Monoclinic Ti8ZnPt3 from first principles

This crystal was modelled from Ti2Pd (I4/mmm) by replacing Pd by Pt, then replacing 25% of the Pt by Zn in an ordered pattern.

Method
Structure relaxed by r2SCAN in a DFT program. Relaxed separately: PBEsol and the machine-learned potential SevenNet-l3i5.

Computing times, on virtual CPUs of a shared AMD EPYC server
Method | k-points | One run
r2SCAN | 7×5×5 | 93 s on 1 CPU
PBEsol | 7×5×5 | 61 s on 1 CPU
SevenNet-l3i5 | n/a | under 1 s on 1 CPU
PBEsol+DMFT (w2dynamics) | 8×6×6 | not given
One run is the wall time to compute the 12-atom cell from scratch, at fixed geometry with those k-points, plus any analysis of its bands, orbitals and charges, which differs between methods. DMFT's k-points and times are for primitive cells, which can have fewer atoms, and one run covers its bands and all the iterations of its loop.

The density of states is a broadened average over interpolated bands, and can be 20% or more from the value at the Fermi level itself.

Properties
Property | Method and value
Formation energy (eV/atom) | r2SCAN gives −0.624, PBEsol gives −0.581, SevenNet-l3i5 gives −0.630
Volume per atom (Å³) | r2SCAN gives 15.88, PBEsol gives 15.52, SevenNet-l3i5 gives 16.02
Bulk modulus (GPa) | PBEsol gives 163, SevenNet-l3i5 gives 154
Density of states within 0.4 eV of E_F (states/eV per atom) | r2SCAN gives 0.68, PBEsol gives 0.77
Shear modulus (GPa) | PBEsol gives 73, SevenNet-l3i5 gives 37

It has no band gap in r2SCAN, and the states at the Fermi level are mainly Ti d. Dynamical mean-field theory (PBEsol+DMFT in w2dynamics; U = 3.7 eV and J = 0.57 eV on Ti d) describes the paramagnet at 600 K. Such results depend on U and J. The paramagnet is a Fermi liquid. It has a mass enhancement of 1.1 and no large unscreened d moment.

Stability
At 0 K, r2SCAN finds no imaginary vibration at the zone centre, though SevenNet-l3i5 finds it unstable, with imaginary vibration at the zone centre (down to 34i cm⁻¹).

Structure
The crystal is monoclinic (C2/m). Its primitive cell in POSCAR format:
Ti8ZnPt3
1.0
-1.5614 -1.5614 4.8814
6.2475 -0.0011 0.0003
-0.0011 6.2475 0.0003
Ti Zn Pt
8 1 3
Direct
0.6711 0.6683 0.6683
0.6719 0.6685 0.1674
0.6719 0.1674 0.6685
0.6742 0.168 0.168
0.3281 0.8326 0.3315
0.3258 0.832 0.832
0.3289 0.3317 0.3317
0.3281 0.3315 0.8326
0 0 0
0 0 0.5
0 0.5 0
0 0.5 0.5